Relaxed structures: Mn2Fe5Co

Films of Mn2Fe5Co with (100) faces were cut to different thicknesses. Each has the bulk's composition, and bare surfaces. Indices refer to the conventional cell of the ordered crystal (I4mm). On the tetragonal axes of the simpler crystal in which Fe and Co aren't told apart, (100) is of the type {110}. The in-plane lattice was held at the bulk's, and all atoms relaxed.

Mn2Fe5Co (I4mm), spin-polarized, relaxed in r2SCAN (doubtful):
{"group": "I4mm", "cell": {"a": 4.08, "c": 11.826}, "sites": [["Co", "2a", 0, 0, 0.3806], ["Fe", "2a", 0, 0, 0.1155], ["Fe", "2a", 0, 0, 0.6203], ["Fe", "2a", 0, 0, 0.8844], ["Fe", "4b", 0, 0.5, 0.4955], ["Mn", "4b", 0, 0.5, 0.2541]]}

The (100) surface of Mn2Fe5Co (I4mm), 3.9 Å film, spin-polarized, relaxed in PBEsol (doubtful):
16
Lattice="3.9258 0 0 0 11.202 0 0 0 14.9629" pbc="T T F"
Mn 0 2.719 6.156
Fe 0 0.008 6.484
Fe 1.963 4.294 6.496
Fe 0 5.628 6.474
Co 1.963 1.328 6.568
Fe 1.963 7.047 6.61
Mn 0 8.42 6.634
Fe 1.963 9.762 6.701
Mn 1.963 2.819 8.329
Fe 0 4.161 8.262
Fe 0 1.446 8.353
Co 0 6.929 8.395
Fe 1.963 0.027 8.489
Fe 1.963 5.609 8.479
Fe 0 9.895 8.467
Mn 1.963 8.32 8.807

The (100) surface of Mn2Fe5Co (I4mm), 5.9 Å film, spin-polarized, relaxed in PBEsol:
24
Lattice="3.9258 0 0 0 11.202 0 0 0 16.9259" pbc="T T F"
Fe 0 0.015 6.523
Mn 0 2.788 6.472
Fe 0 5.586 6.52
Mn 0 8.397 6.516
Fe 1.963 9.799 6.544
Co 1.963 1.406 6.603
Fe 1.963 4.195 6.561
Fe 1.963 7.02 6.584
Fe 0 1.41 8.463
Mn 1.963 2.835 8.463
Fe 0 4.183 8.463
Fe 1.963 5.603 8.463
Co 0 6.997 8.463
Mn 1.963 8.42 8.463
Fe 0 9.775 8.463
Fe 1.963 11.186 8.463
Co 1.963 1.406 10.323
Fe 1.963 7.02 10.342
Fe 0 0.015 10.403
Fe 1.963 4.195 10.365
Fe 0 5.586 10.406
Mn 0 8.397 10.41
Fe 1.963 9.799 10.382
Mn 0 2.788 10.454

The (100) surface of Mn2Fe5Co (I4mm), 5.9 Å film, spin-polarized, relaxed in r2SCAN (doubtful):
24
Lattice="4.0795 0 0 0 11.8277 0 0 0 16.9259" pbc="T T F"
Fe 2.04 7.196 6.32
Mn 0 2.911 6.36
Fe 2.04 4.566 6.441
Fe 0 0.134 6.53
Co 2.04 1.439 6.482
Fe 0 5.929 6.521
Mn 0 8.803 6.459
Fe 2.04 10.444 6.634
Fe 2.04 0.143 8.463
Fe 0 1.464 8.463
Mn 2.04 2.942 8.463
Fe 0 4.464 8.463
Fe 2.04 5.911 8.463
Co 0 7.278 8.463
Mn 2.04 8.695 8.463
Fe 0 10.452 8.463
Fe 2.04 10.444 10.292
Fe 0 0.134 10.395
Co 2.04 1.439 10.444
Fe 0 5.929 10.405
Fe 2.04 4.566 10.485
Mn 0 8.803 10.466
Mn 0 2.911 10.566
Fe 2.04 7.196 10.606

The (100) surface of Mn2Fe5Co (I4mm), 7.9 Å film, spin-polarized, relaxed in PBEsol:
32
Lattice="3.9258 0 0 0 11.202 0 0 0 18.8888" pbc="T T F"
Fe 0 0.012 6.525
Mn 0 2.784 6.472
Fe 0 5.59 6.524
Mn 0 8.403 6.498
Fe 1.963 9.805 6.548
Co 1.963 1.398 6.606
Fe 1.963 4.201 6.557
Fe 1.963 7.001 6.561
Fe 0 1.405 8.487
Mn 1.963 2.817 8.467
Fe 0 4.19 8.471
Fe 1.963 5.603 8.464
Co 0 7.002 8.466
Mn 1.963 8.418 8.466
Fe 0 9.791 8.471
Fe 1.963 11.196 8.473
Fe 0 0.002 10.425
Co 1.963 1.401 10.422
Mn 0 2.817 10.423
Fe 1.963 4.19 10.417
Fe 0 5.595 10.416
Fe 1.963 7.006 10.401
Mn 0 8.418 10.422
Fe 1.963 9.791 10.418
Fe 0 1.4 12.328
Fe 0 4.204 12.34
Co 0 6.999 12.283
Fe 0 9.802 12.332
Mn 1.963 2.802 12.391
Fe 1.963 5.613 12.364
Mn 1.963 8.385 12.417
Fe 1.963 11.191 12.365

The (100) surface of Mn2Fe5Co (I4mm), 7.9 Å film, spin-polarized, relaxed in r2SCAN (doubtful):
32
Lattice="4.0795 0 0 0 11.8277 0 0 0 18.8888" pbc="T T F"
Mn 0 2.868 6.205
Fe 2.04 7.19 6.315
Mn 0 8.788 6.321
Fe 0 0.179 6.385
Fe 0 5.93 6.441
Fe 2.04 4.542 6.514
Fe 2.04 10.51 6.533
Co 2.04 1.408 6.582
Fe 0 4.474 8.301
Fe 0 10.47 8.26
Fe 0 1.41 8.386
Co 0 7.326 8.374
Mn 2.04 8.799 8.389
Fe 2.04 0.022 8.507
Mn 2.04 2.931 8.494
Fe 2.04 5.947 8.456
Fe 0 0.033 10.433
Fe 0 5.936 10.382
Mn 0 8.845 10.395
Co 2.04 1.412 10.515
Mn 0 2.886 10.499
Fe 2.04 7.323 10.503
Fe 2.04 4.556 10.629
Fe 2.04 10.388 10.588
Co 0 7.322 12.307
Fe 2.04 0.017 12.448
Fe 0 4.596 12.356
Fe 0 10.456 12.375
Fe 2.04 6.093 12.504
Fe 0 1.276 12.574
Mn 2.04 2.874 12.567
Mn 2.04 8.782 12.684

The (100) surface of Mn2Fe5Co (I4mm), 9.8 Å film, spin-polarized, relaxed in PBEsol:
40
Lattice="3.9258 0 0 0 11.202 0 0 0 20.8518" pbc="T T F"
Fe 0 0.009 6.519
Mn 0 2.778 6.462
Fe 1.963 4.21 6.548
Fe 0 5.595 6.527
Fe 1.963 7.002 6.549
Mn 0 8.409 6.505
Co 1.963 1.391 6.604
Fe 1.963 9.804 6.552
Fe 0 1.402 8.491
Mn 1.963 2.82 8.463
Fe 0 4.19 8.474
Fe 1.963 5.604 8.468
Co 0 7 8.474
Mn 1.963 8.417 8.473
Fe 0 9.787 8.481
Fe 1.963 11.196 8.472
Fe 0 0.001 10.426
Co 1.963 1.402 10.426
Mn 0 2.814 10.426
Fe 1.963 4.187 10.426
Fe 0 5.597 10.426
Fe 1.963 7.008 10.426
Mn 0 8.413 10.426
Fe 1.963 9.788 10.426
Fe 0 1.402 12.361
Mn 1.963 2.82 12.389
Fe 0 4.19 12.378
Fe 1.963 5.604 12.384
Co 0 7 12.378
Mn 1.963 8.417 12.379
Fe 0 9.787 12.371
Fe 1.963 11.196 12.38
Co 1.963 1.391 14.248
Fe 0 0.009 14.332
Fe 1.963 4.21 14.304
Fe 0 5.595 14.325
Fe 1.963 7.002 14.303
Mn 0 8.409 14.347
Fe 1.963 9.804 14.3
Mn 0 2.778 14.39

The (100) surface of Mn2Fe5Co (I4mm), 9.8 Å film, spin-polarized, relaxed in r2SCAN (doubtful):
40
Lattice="4.0795 0 0 0 11.8277 0 0 0 20.8518" pbc="T T F"
Mn 0 2.873 6.223
Fe 2.04 7.212 6.248
Fe 0 0.157 6.398
Fe 2.04 4.573 6.437
Fe 0 5.96 6.432
Mn 0 8.8 6.355
Co 2.04 1.396 6.478
Fe 2.04 10.48 6.529
Fe 0 4.474 8.297
Fe 0 10.452 8.327
Fe 2.04 0.066 8.441
Fe 0 1.413 8.381
Mn 2.04 2.918 8.387
Fe 2.04 5.951 8.394
Co 0 7.31 8.39
Mn 2.04 8.77 8.357
Fe 0 0.045 10.426
Co 2.04 1.447 10.426
Mn 0 2.937 10.426
Fe 2.04 4.561 10.426
Fe 0 5.925 10.426
Fe 2.04 7.272 10.426
Mn 0 8.821 10.426
Fe 2.04 10.371 10.426
Fe 2.04 0.066 12.41
Fe 0 1.413 12.47
Mn 2.04 2.918 12.465
Fe 2.04 5.951 12.458
Co 0 7.31 12.462
Mn 2.04 8.77 12.494
Fe 0 10.452 12.524
Fe 0 4.474 12.555
Fe 2.04 10.48 14.323
Co 2.04 1.396 14.374
Fe 2.04 4.573 14.415
Fe 0 5.96 14.42
Fe 0 0.157 14.454
Mn 0 8.8 14.497
Mn 0 2.873 14.629
Fe 2.04 7.212 14.604
